Crystal record: HfNb2Mo (P4/mmm)

The starting structure is a calculated one from the Alexandria database (agm001149754).

We optimised the atoms and lattice with plane-wave r2SCAN in our DFT code, keeping the symmetry. We then ran the hybrid HSE06 (our DFT code) on the result. For comparison we relaxed it with PBEsol (our DFT code) and the machine-learned potential PET-MAD-S 1.6.

Computing times, on virtual CPUs of a shared AMD EPYC server
Method | k-points | One run
r2SCAN (our DFT code) | 12×12×6 | 44 s on 1 CPU
r2SCAN (VASP) | 12×12×6 | not given
PBEsol (our DFT code) | 12×12×6 | 25 s on 1 CPU
TM (VASP) | 12×12×6 | not given
r2SCAN+SOC (our DFT code) | 12×12×6 | 80 s on 1 CPU
HSE06 (our DFT code) | 11×11×6 | 31 s on 6 CPUs
PET-MAD-S 1.6 | n/a | under 1 s on 1 CPU
One run is the wall time to compute the 4-atom cell from scratch, at fixed geometry with those k-points, plus any analysis of its bands, orbitals and charges, which differs between methods.

The Fermi velocity is from interpolated bands, which at times puts it 10 to 20% too low. HSE06 tends to make a metal's bands too wide and its moments too large, so a GGA is often nearer to measurement. The density of states is a broadened average over interpolated bands, and can be 20% or more from the value at the Fermi level itself.

Property | Method and value
Formation energy (eV/atom) | r2SCAN gives −0.020, PBEsol gives −0.022, PET-MAD-S 1.6 gives −0.070
Volume per atom (Å³) | r2SCAN gives 18.32, PBEsol gives 17.79, PET-MAD-S 1.6 gives 18.47
Bulk modulus (GPa) | PBEsol gives 170, PET-MAD-S 1.6 gives 132
Density of states at E_F (states/eV per atom) | r2SCAN gives 1.17, HSE06 gives 0.95, PBEsol gives 1.20
Shear modulus (GPa) | PBEsol gives 52, PET-MAD-S 1.6 gives 63
Debye temperature from elasticity (K) | PBEsol gives 283, PET-MAD-S 1.6 gives 309
Highest phonon at Γ (cm⁻¹) | PBEsol gives 230, PET-MAD-S 1.6 gives 215
Mean Fermi velocity (10⁵ m/s) | r2SCAN gives 4.3, HSE06 gives 5.0, PBEsol gives 4.3

It has no band gap in r2SCAN. It has none in HSE06 either.

At 0 K, PBEsol finds no imaginary vibration at the zone centre.

The crystal is tetragonal (P4/mmm). Its primitive cell in extended XYZ format, in Å:
4
Lattice="3.2466 0 0 0 3.2466 0 0 0 6.9525" pbc="T T T"
Nb 1.623 1.623 1.928
Nb 1.623 1.623 5.024
Mo 0 0 3.476
Hf 0 0 0